Relaxed structures: MgZn2O3

In MgZn2O3, every Zn atom was replaced by Cd or Hg. Each began in the structure of MgZn2O3, and the atoms and the lattice relaxed within its symmetry.

MgZn2O3 (Immm), relaxed in PBEsol (VASP):
{"group": "Immm", "cell": {"a": 3.012, "b": 4.253, "c": 9.01}, "sites": [["Mg", "2a", 0, 0, 0], ["O", "2d", 0, 0.5, 0], ["O", "4j", 0, 0.5, 0.3368], ["Zn", "4i", 0, 0, 0.3322]]}

MgZn2O3 (Immm), relaxed in N12 (VASP):
{"group": "Immm", "cell": {"a": 2.991, "b": 4.226, "c": 8.967}, "sites": [["Mg", "2a", 0, 0, 0], ["O", "2d", 0, 0.5, 0], ["O", "4j", 0, 0.5, 0.3381], ["Zn", "4i", 0, 0, 0.3322]]}

MgZn2O3 (Immm), relaxed in WC (SIESTA):
{"group": "Immm", "cell": {"a": 3.014, "b": 4.257, "c": 9.005}, "sites": [["Mg", "2a", 0, 0, 0], ["O", "2d", 0, 0.5, 0], ["O", "4j", 0, 0.5, 0.3356], ["Zn", "4i", 0, 0, 0.3318]]}

MgCd2O3 (Immm), relaxed in PBEsol (VASP):
{"group": "Immm", "cell": {"a": 3.19, "b": 4.595, "c": 9.749}, "sites": [["Cd", "4i", 0, 0, 0.3309], ["Mg", "2a", 0, 0, 0], ["O", "2d", 0, 0.5, 0], ["O", "4j", 0, 0.5, 0.3522]]}

MgCd2O3 (Immm), relaxed in N12 (VASP):
{"group": "Immm", "cell": {"a": 3.167, "b": 4.585, "c": 9.734}, "sites": [["Cd", "4i", 0, 0, 0.3309], ["Mg", "2a", 0, 0, 0], ["O", "2d", 0, 0.5, 0], ["O", "4j", 0, 0.5, 0.354]]}

MgCd2O3 (Immm), relaxed in r2SCAN (VASP):
{"group": "Immm", "cell": {"a": 3.191, "b": 4.609, "c": 9.773}, "sites": [["Cd", "4i", 0, 0, 0.3311], ["Mg", "2a", 0, 0, 0], ["O", "2d", 0, 0.5, 0], ["O", "4j", 0, 0.5, 0.3527]]}

MgCd2O3 (Immm), relaxed in WC (SIESTA):
{"group": "Immm", "cell": {"a": 3.208, "b": 4.601, "c": 9.754}, "sites": [["Cd", "4i", 0, 0, 0.3312], ["Mg", "2a", 0, 0, 0], ["O", "2d", 0, 0.5, 0], ["O", "4j", 0, 0.5, 0.3504]]}

MgHg2O3 (Immm), relaxed in N12 (VASP):
{"group": "Immm", "cell": {"a": 3.296, "b": 4.313, "c": 10.988}, "sites": [["Hg", "4i", 0, 0, 0.3376], ["Mg", "2a", 0, 0, 0], ["O", "2d", 0, 0.5, 0], ["O", "4j", 0, 0.5, 0.3717]]}

MgHg2O3 (Immm), relaxed in r2SCAN (VASP) (doubtful: it relaxed to a cell whose proportions differ from the given one's by over 8%):
{"group": "Immm", "cell": {"a": 3.335, "b": 4.258, "c": 11.272}, "sites": [["Hg", "4i", 0, 0, 0.3403], ["Mg", "2a", 0, 0, 0], ["O", "2d", 0, 0.5, 0], ["O", "4j", 0, 0.5, 0.3732]]}

MgHg2O3 (Immm), relaxed in WC (SIESTA) (doubtful: it relaxed to a cell whose proportions differ from the given one's by over 8%):
{"group": "Immm", "cell": {"a": 3.237, "b": 4.654, "c": 10.125}, "sites": [["Hg", "4i", 0, 0, 0.3294], ["Mg", "2a", 0, 0, 0], ["O", "2d", 0, 0.5, 0], ["O", "4j", 0, 0.5, 0.3588]]}

MgCd2O3 (Immm), held on the lattice of MgZn2O3, relaxed in PBEsol (VASP):
{"group": "Immm", "cell": {"a": 3.012, "b": 4.253, "c": 9.01}, "sites": [["Cd", "4i", 0, 0, 0.327], ["Mg", "2a", 0, 0, 0], ["O", "2d", 0, 0.5, 0], ["O", "4j", 0, 0.5, 0.3567]]}

MgCd2O3 (Immm), held on the lattice of MgZn2O3, relaxed in N12 (VASP):
{"group": "Immm", "cell": {"a": 2.991, "b": 4.227, "c": 8.966}, "sites": [["Cd", "4i", 0, 0, 0.3266], ["Mg", "2a", 0, 0, 0], ["O", "2d", 0, 0.5, 0], ["O", "4j", 0, 0.5, 0.3582]]}

MgCd2O3 (Immm), held on the lattice of MgZn2O3, relaxed in r2SCAN (VASP):
{"group": "Immm", "cell": {"a": 3.009, "b": 4.249, "c": 9.014}, "sites": [["Cd", "4i", 0, 0, 0.327], ["Mg", "2a", 0, 0, 0], ["O", "2d", 0, 0.5, 0], ["O", "4j", 0, 0.5, 0.3571]]}

MgCd2O3 (Immm), held on the lattice of MgZn2O3, relaxed in WC (SIESTA):
{"group": "Immm", "cell": {"a": 3.014, "b": 4.257, "c": 9.005}, "sites": [["Cd", "4i", 0, 0, 0.3277], ["Mg", "2a", 0, 0, 0], ["O", "2d", 0, 0.5, 0], ["O", "4j", 0, 0.5, 0.3555]]}
